Cubic RbLiSe from first principles

The starting structure is that of Li2S (Fm-3m), with half of the Li replaced by Rb and S replaced by Se in one ordered arrangement.

r2SCAN: meta-GGA DFT (our DFT code), gave the structure
G0W0@PBE: many-body GW (VASP), at the r2SCAN geometry
SevenNet-l3i5: machine-learned potential, relaxed for itself
PBE0: hybrid DFT (PySCF), at the r2SCAN geometry

Computing times, on virtual CPUs of a shared Intel Xeon (Granite Rapids) server
Method | k-points | One run
r2SCAN (our DFT code) | 7×7×7 | 33 s on 1 CPU
r2SCAN (VASP) | 7×7×7 | not given
SCAN (VASP) | 7×7×7 | not given
PBE0 (PySCF) | 4×4×4 | not given
G0W0@PBE (VASP) | 3×3×3 | not given
SevenNet-l3i5 | n/a | under 1 s on 1 CPU
One run is the wall time to compute the 3-atom cell from scratch, at fixed geometry with those k-points, plus any analysis of its bands, orbitals and charges, which differs between methods.

A machine-learned potential finds that this structure, once disturbed, distorts and gains at least 196 meV per atom. The G0W0@PBE gap is rough, as its k-mesh is coarse.

data_RbLiSe
_symmetry_space_group_name_H-M 'F-43m'
_symmetry_Int_Tables_number 216
_cell_length_a 7.368
_cell_length_b 7.368
_cell_length_c 7.368
_cell_angle_alpha 90
_cell_angle_beta 90
_cell_angle_gamma 90
loop_
_atom_site_label
_atom_site_fract_x
_atom_site_fract_y
_atom_site_fract_z
Li1 0.25 0.25 0.75
Se1 0 0 0
Rb1 0.25 0.25 0.25

Property | Method and value
Band gap (eV) | r2SCAN gives 2.51, G0W0@PBE gives 3.48, PBE0 gives 3.53
Formation energy (eV/atom) | r2SCAN gives −1.039, SevenNet-l3i5 gives −0.871
Volume per atom (Å³) | r2SCAN gives 33.33, SevenNet-l3i5 gives 33.35
Mean static permittivity | r2SCAN gives 14.1
Harmonic-mean electron mass (m_e) | r2SCAN gives 0.326
Mean electronic permittivity | r2SCAN gives 3.53
Highest TO phonon at Γ (cm⁻¹) | r2SCAN gives 149, SevenNet-l3i5 gives 141

In r2SCAN the gap is indirect; the valence edge is mainly Se p.

At 0 K, r2SCAN finds it unstable against strain.